Computed properties of KZnErH6 (P3m1)

This crystal was derived from KMgLuH6 (P3m1; itself made from Ba2MgH6 by substitution) by replacing Mg by Zn, then replacing Lu by Er.

How was it computed?
The DFT code relaxed the cell in PBEsol, with the DFT code's soft PAW datasets, plane waves to 420 eV, Gaussian smearing of 0.02 eV. A copy was also relaxed with the machine-learned potential MACE-MPA-0 and r2SCAN.

Computing times, on virtual CPUs of a shared Intel Xeon (Granite Rapids) server
Method | k-points | One run
PBEsol | 6×6×6 | 96 s on 1 CPU
r2SCAN | 6×6×6 | 2 min on 2 CPUs
MACE-MPA-0 | n/a | under 1 s on 1 CPU
One run is the wall time to compute the 9-atom cell from scratch, at fixed geometry with those k-points, plus any analysis of its bands, orbitals and charges, which differs between methods.

A machine-learned potential finds that this structure, once disturbed, distorts and gains at least 78 meV per atom. PBEsol: Without U the 4f levels lie too near the Fermi level. r2SCAN: Without U the 4f levels lie too near the Fermi level. Bulk KZnErH6 was computed with parallel spins. At its relaxed geometry under PBEsol, the lower of two antiparallel starts ends about 45 meV per magnetic atom lower, so the moment, gap and stability given are not the ground state's.

Where are the atoms?
data_KZnErH6
_symmetry_space_group_name_H-M 'P3m1'
_symmetry_Int_Tables_number 156
_cell_length_a 5.042
_cell_length_b 5.042
_cell_length_c 4.029
_cell_angle_alpha 90
_cell_angle_beta 90
_cell_angle_gamma 120
loop_
_atom_site_label
_atom_site_fract_x
_atom_site_fract_y
_atom_site_fract_z
H1 0.3315 0.1658 0.7582
H2 0.1817 0.3634 0.2301
Zn1 0 0 0.996
K1 0.6667 0.3333 0.2699
Er1 0.3333 0.6667 0.769

What does the calculation predict?
Method | Band gap (eV) | Formation energy (eV/atom) | Spin moment per atom (μB) | Volume per atom (Å³)
PBEsol | 0.00 | −0.209 | 0.30 | 9.86
MACE-MPA-0 | n/a | −0.203 | n/a | 10.08
r2SCAN | 0.20 | −0.274 | 0.33 | 10.34

It has no band gap in PBEsol.

What is known of its stability?
At 0 K, MACE-MPA-0 finds it unstable, with imaginary vibration at the zone centre (down to 636i cm⁻¹).